Computed properties of MgAl2S2Se2 (I41md)

The starting structure is that of MgSc2S4 (Fd-3m), with half of the S replaced by Se and Sc replaced by Al in one ordered arrangement.

Method
GPAW relaxed the cell in PBEsol, with GPAW's PBE PAW data sets, plane waves to 550 eV, Gaussian smearing of 0.02 eV. That geometry also served for the hybrid PBE0 (VASP) and SCAN (VASP). A copy was also relaxed with the machine-learned potential PET-OMAD-S.

Computing times, on virtual CPUs of a shared server
Method | k-points | One run
PBEsol (GPAW) | 5×5×5 | 3 min on 2 CPUs
SCAN (VASP) | 5×5×5 | not given
PBE0 (VASP) | 3×3×3 | not given
PET-OMAD-S | n/a | under 1 s on 1 CPU
One run is the wall time to compute the 14-atom cell from scratch, at fixed geometry with those k-points, plus any analysis of its bands, orbitals and charges, which differs between methods.

The formation energy's elemental references include the S8 molecule.

Structure
data_MgAl2S2Se2
_symmetry_space_group_name_H-M 'I41md'
_symmetry_Int_Tables_number 109
_cell_length_a 7.372
_cell_length_b 7.372
_cell_length_c 10.477
_cell_angle_alpha 90
_cell_angle_beta 90
_cell_angle_gamma 90
loop_
_atom_site_label
_atom_site_fract_x
_atom_site_fract_y
_atom_site_fract_z
Mg1 0 0 0.514
Al1 0 0.2523 0.12
S1 0.2794 0 0.636
Se1 0.2336 0 0.112

Mg has 2 S at 2.42 and 2 Se at 2.53 Å; Al has 3 S at 2.45 to 2.46 and 3 Se at 2.54 Å.

Properties
Property | Method and value
Band gap (eV) | PBEsol gives 1.73, PBE0 gives 3.35, SCAN gives 2.23
Formation energy (eV/atom) | PBEsol gives −1.085, PET-OMAD-S gives −1.081
Volume per atom (Å³) | PBEsol gives 20.34, PET-OMAD-S gives 20.29
Bulk modulus (GPa) | PET-OMAD-S gives 73
Harmonic-mean electron mass (m_e) | PBEsol gives 0.367
Harmonic-mean hole mass (m_e) | PBEsol gives 0.47

In PBEsol the gap is direct; the valence edge is mainly Se p.

Stability
At 0 K, PET-OMAD-S finds no imaginary vibration at the zone centre.